Relaxed structures: SrSn2Te3

In SrSn2Te3, a fraction x of the Te atoms was replaced by S. Every composition used one cell of 12 atoms with 6 of these sites, and the atoms and the lattice relaxed.

SrSn2Te3 (C2/m), relaxed in AM05 (VASP):
{"group": "C2/m", "cell": {"a": 7.867, "b": 13.729, "c": 4.546, "beta": 125.28}, "sites": [["Sn", "4g", 0, 0.335, 0], ["Sr", "2a", 0, 0, 0], ["Te", "2d", 0, 0.5, 0.5], ["Te", "4h", 0, 0.1749, 0.5]]}

SrSn2Te3 (C2/m), relaxed in LDA (SIESTA):
{"group": "C2/m", "cell": {"a": 7.801, "b": 13.598, "c": 4.506, "beta": 125.27}, "sites": [["Sn", "4g", 0, 0.3351, 0], ["Sr", "2a", 0, 0, 0], ["Te", "2d", 0, 0.5, 0.5], ["Te", "4h", 0, 0.1731, 0.5]]}

Sr2Sn4Te5S (C2/m), relaxed in PBEsol (our DFT code):
{"group": "C2/m", "cell": {"a": 7.718, "b": 13.47, "c": 7.719, "beta": 109.29}, "sites": [["S", "2c", 0, 0, 0.5], ["Sn", "8j", 0.2421, 0.1577, 0.7421], ["Sr", "4i", 0.2296, 0, 0.2619], ["Te", "2b", 0, 0.5, 0], ["Te", "4g", 0, 0.1804, 0], ["Te", "4h", 0, 0.3276, 0.5]]}

Sr2Sn4Te5S (C2/m), relaxed in AM05 (VASP):
{"group": "C2/m", "cell": {"a": 7.742, "b": 13.515, "c": 7.742, "beta": 109.26}, "sites": [["S", "2c", 0, 0, 0.5], ["Sn", "8j", 0.2425, 0.1578, 0.7424], ["Sr", "4i", 0.2299, 0, 0.2622], ["Te", "2b", 0, 0.5, 0], ["Te", "4g", 0, 0.1807, 0], ["Te", "4h", 0, 0.327, 0.5]]}

Sr2Sn4Te5S (C2/m), relaxed in LDA (SIESTA):
{"group": "C2/m", "cell": {"a": 7.683, "b": 13.396, "c": 7.683, "beta": 109.35}, "sites": [["S", "2b", 0, 0.5, 0], ["Sn", "8j", 0.241, 0.3425, 0.2414], ["Sr", "4i", 0.23, 0.5, 0.7607], ["Te", "2c", 0, 0, 0.5], ["Te", "4g", 0, 0.1711, 0], ["Te", "4h", 0, 0.3206, 0.5]]}

SrSn2TeS2 (C2), relaxed in r2SCAN (our DFT code):
{"group": "C2", "cell": {"a": 7.493, "b": 12.953, "c": 4.326, "beta": 125.25}, "sites": [["S", "2b", 0, 0.172, 0.5], ["S", "2b", 0, 0.4926, 0.5], ["Sn", "2a", 0, 0.3385, 0], ["Sn", "2a", 0, 0.6524, 0], ["Sr", "2a", 0, 0.0196, 0], ["Te", "2b", 0, 0.825, 0.5]]}

SrSn2TeS2 (C2), relaxed in PBEsol (our DFT code):
{"group": "C2", "cell": {"a": 7.401, "b": 12.785, "c": 4.268, "beta": 125.18}, "sites": [["S", "2b", 0, 0.1735, 0.5], ["S", "2b", 0, 0.4936, 0.5], ["Sn", "2a", 0, 0.3373, 0], ["Sn", "2a", 0, 0.6504, 0], ["Sr", "2a", 0, 0.0198, 0], ["Te", "2b", 0, 0.8255, 0.5]]}

SrSn2TeS2 (C2), relaxed in AM05 (VASP):
{"group": "C2", "cell": {"a": 7.424, "b": 12.827, "c": 4.28, "beta": 125.18}, "sites": [["S", "2b", 0, 0.1737, 0.5], ["S", "2b", 0, 0.4936, 0.5], ["Sn", "2a", 0, 0.3376, 0], ["Sn", "2a", 0, 0.6506, 0], ["Sr", "2a", 0, 0.0198, 0], ["Te", "2b", 0, 0.8248, 0.5]]}

SrSn2TeS2 (C2), relaxed in LDA (SIESTA):
{"group": "C2", "cell": {"a": 7.367, "b": 12.731, "c": 4.247, "beta": 125.16}, "sites": [["S", "2a", 0, 0.1733, 0], ["S", "2a", 0, 0.4936, 0], ["Sn", "2b", 0, 0.3366, 0.5], ["Sn", "2b", 0, 0.6502, 0.5], ["Sr", "2b", 0, 0.0195, 0.5], ["Te", "2a", 0, 0.8269, 0]]}

Sr2Sn4TeS5 (C2), unstable to distortion according to a learned potential, relaxed in PBEsol (our DFT code):
{"group": "C2", "cell": {"a": 7.226, "b": 12.715, "c": 7.273, "beta": 109.44}, "sites": [["S", "2a", 0, 0.4155, 0], ["S", "2a", 0, 0.7575, 0], ["S", "2b", 0, 0.2363, 0.5], ["S", "2b", 0, 0.5845, 0.5], ["S", "2b", 0, 0.9271, 0.5], ["Sn", "4c", 0.2389, 0.4071, 0.7534], ["Sn", "4c", 0.2428, 0.5843, 0.2686], ["Sr", "4c", 0.2387, 0.7603, 0.7402], ["Te", "2a", 0, 0.0757, 0]]}

Sr2Sn4TeS5 (C2), unstable to distortion according to a learned potential, relaxed in AM05 (VASP):
{"group": "C2", "cell": {"a": 7.236, "b": 12.804, "c": 7.311, "beta": 109.42}, "sites": [["S", "2a", 0, 0.0859, 0], ["S", "2a", 0, 0.4282, 0], ["S", "2a", 0, 0.7343, 0], ["S", "2b", 0, 0.261, 0.5], ["S", "2b", 0, 0.9144, 0.5], ["Sn", "4c", 0.2396, 0.9069, 0.2589], ["Sn", "4c", 0.2461, 0.0834, 0.7741], ["Sr", "4c", 0.2385, 0.2601, 0.2399], ["Te", "2b", 0, 0.5752, 0.5]]}

Sr2Sn4TeS5 (C2), unstable to distortion according to a learned potential, relaxed in LDA (SIESTA):
{"group": "C2", "cell": {"a": 7.219, "b": 12.599, "c": 7.23, "beta": 109.37}, "sites": [["S", "2a", 0, 0.4172, 0], ["S", "2a", 0, 0.7529, 0], ["S", "2b", 0, 0.2395, 0.5], ["S", "2b", 0, 0.5826, 0.5], ["S", "2b", 0, 0.9253, 0.5], ["Sn", "4c", 0.2383, 0.4077, 0.7459], ["Sn", "4c", 0.2388, 0.5849, 0.2612], ["Sr", "4c", 0.2391, 0.7601, 0.741], ["Te", "2a", 0, 0.0769, 0]]}

SrSn2S3 (C2/m), relaxed in r2SCAN (our DFT code):
{"group": "C2/m", "cell": {"a": 7.229, "b": 12.551, "c": 4.182, "beta": 125.33}, "sites": [["S", "2d", 0, 0.5, 0.5], ["S", "4h", 0, 0.1704, 0.5], ["Sn", "4g", 0, 0.3339, 0], ["Sr", "2a", 0, 0, 0]]}

SrSn2S3 (C2/m), relaxed in PBEsol (our DFT code):
{"group": "C2/m", "cell": {"a": 7.143, "b": 12.411, "c": 4.132, "beta": 125.31}, "sites": [["S", "2d", 0, 0.5, 0.5], ["S", "4h", 0, 0.1703, 0.5], ["Sn", "4g", 0, 0.3343, 0], ["Sr", "2a", 0, 0, 0]]}

SrSn2S3 (C2/m), relaxed in AM05 (VASP):
{"group": "C2/m", "cell": {"a": 7.163, "b": 12.445, "c": 4.143, "beta": 125.31}, "sites": [["S", "2d", 0, 0.5, 0.5], ["S", "4h", 0, 0.171, 0.5], ["Sn", "4g", 0, 0.3342, 0], ["Sr", "2a", 0, 0, 0]]}

SrSn2S3 (C2/m), relaxed in LDA (SIESTA):
{"group": "C2/m", "cell": {"a": 7.115, "b": 12.36, "c": 4.115, "beta": 125.31}, "sites": [["S", "2d", 0, 0.5, 0.5], ["S", "4h", 0, 0.1695, 0.5], ["Sn", "4g", 0, 0.3343, 0], ["Sr", "2a", 0, 0, 0]]}
